Orthorhombic LaNiAl from first principles

The starting structure is Materials Project mp-1211364.

VASP relaxed the atoms and the lattice in PBE, with PBE PAW potentials (Al, Ni_pv, La), a 520 eV cutoff, Gaussian smearing of 0.1 eV and 4×7×2 k-points along the computed cell's own vectors. The spins are collinear and spin–orbit coupling is left out, so no moment has an orbital part. An atom's moment is the part within a sphere round it, so the atoms' moments needn't add up to the cell's.

Computing times, on virtual CPUs of a shared Intel Xeon server
Method | k-points | Work | Runs | Total CPU time
PBE (VASP) | 4×7×2 | 1 cell of 24 atoms, relaxed | 5 | 24 h
A total includes any relaxation, mostly from another method's geometry, and further runs for band edges, spin states, other properties or references, whose cells and meshes can differ.

The PBE formation energy is against the pure elements, each relaxed by the same method, and has no fitted corrections. In a test on known compounds, such values lay typically 0.05 eV per atom from measured enthalpies, and over 0.18 in one case of ten. It doesn't show whether the crystal is stable against other compounds.

The crystal is orthorhombic (Pnma). Its 24-atom cell in POSCAR format:
LaNiAl
1.0
7.1576 0 0
0 4.205 0
0 0 15.9594
Al Ni La
8 8 8
Direct
0.6692 0.25 0.354
0.3308 0.75 0.646
0.8308 0.75 0.854
0.1692 0.25 0.146
0.5093 0.25 0.0604
0.4907 0.75 0.9396
0.9907 0.75 0.5604
0.0093 0.25 0.4396
0.7036 0.25 0.9281
0.2964 0.75 0.0719
0.7964 0.75 0.4281
0.2036 0.25 0.5719
0.7702 0.25 0.181
0.2298 0.75 0.819
0.7298 0.75 0.681
0.2702 0.25 0.319
0.6451 0.25 0.5606
0.3549 0.75 0.4394
0.8549 0.75 0.0606
0.1451 0.25 0.9394
0.5131 0.25 0.7774
0.4869 0.75 0.2226
0.9869 0.75 0.2774
0.0131 0.25 0.7226

Spin moments in μB, in the same order of atoms:
PBE: 0.00 0.00 0.00 0.00 0.00 0.00 0.00 0.00 0.00 0.00 0.00 0.00 0.00 0.00 0.00 0.00 0.00 0.00 0.00 0.00 0.00 0.00 0.00 0.00

Net spin moment of the 24-atom cell: PBE gives 0.00 μB
Formation energy: PBE gives −0.529 eV/atom
Volume: PBE gives 20.01 Å³ per atom

In PBE the state given has no atom with a moment of 0.1 μB or more, and no gap or one of under 0.1 eV. Its spins started with sizes of 1.5 μB on Ni. The crystal was first relaxed from a start with parallel spins, and two other patterns of signs were then tried at that geometry. Both ended with much the same moments as the first. An order that wasn't tried may lie lower. The relaxation kept the symmetry of the atoms and their starting spins. Any distortions of under 0.02 Å were then averaged out.